Zr4In3 (P6/mmm)

Zr4In3 was built from Ti4Al3 (P6/mmm) by replacing Al by In, then replacing Ti by Zr.

We optimised the atoms and lattice with plane-wave PBEsol in our DFT code, keeping the symmetry. For comparison we relaxed it with the hybrid HSE06 (our DFT code) and the machine-learned potential MACE-MPA-0.

Computing times, on virtual CPUs of a shared AMD EPYC server
Method | k-points | One run
PBEsol (our DFT code) | 7×7×7 | 14 s on 1 CPU
MS0 (VASP) | 7×7×7 | not given
r2SCAN (VASP) | 7×7×7 | not given
HSE03 (our DFT code) | 6×6×6 | 45 s on 4 CPUs
HSE06 (our DFT code) | 6×6×6 | 39 s on 4 CPUs
MACE-MPA-0 | n/a | under 1 s on 1 CPU
One run is the wall time to compute the 7-atom cell from scratch, at fixed geometry with those k-points, plus any analysis of its bands, orbitals and charges, which differs between methods.

PBEsol: This metal's phonons change too much with the k-mesh or smearing to give. HSE06 tends to make a metal's bands too wide and its moments too large, so a GGA is often nearer to measurement. The density of states is a broadened average over interpolated bands, and can be 20% or more from the value at the Fermi level itself.

Property | Method and value
Formation energy (eV/atom) | PBEsol gives −0.344, HSE06 gives −0.367, MACE-MPA-0 gives −0.213
Volume per atom (Å³) | PBEsol gives 21.51, HSE06 gives 22.05, MACE-MPA-0 gives 22.31
Bulk modulus (GPa) | PBEsol gives 108, HSE06 gives 105, MACE-MPA-0 gives 90
Density of states at E_F (states/eV per atom) | PBEsol gives 0.41, HSE06 gives 0.33

It has no band gap in PBEsol, and the states at the Fermi level are mainly Zr d. It has none in HSE03 or HSE06 either.

At 0 K, PBEsol finds no imaginary vibration at the zone centre.

The crystal is hexagonal (P6/mmm). Its primitive cell in JSON:
{"lattice_angstrom": [[4.9099, 0.0, -2.8347], [-4.9099, 0.0, -2.8347], [0.0, 5.4088, 0.0]], "species": ["In", "In", "In", "Zr", "Zr", "Zr", "Zr"], "fractional": [[0.5, 0.0, 0.5], [0.5, 0.5, 0.5], [0.0, 0.5, 0.5], [0.3333, 0.6667, 0.0], [0.6667, 0.3333, 0.0], [0.0, 0.0, 0.2352], [0.0, 0.0, 0.7648]]}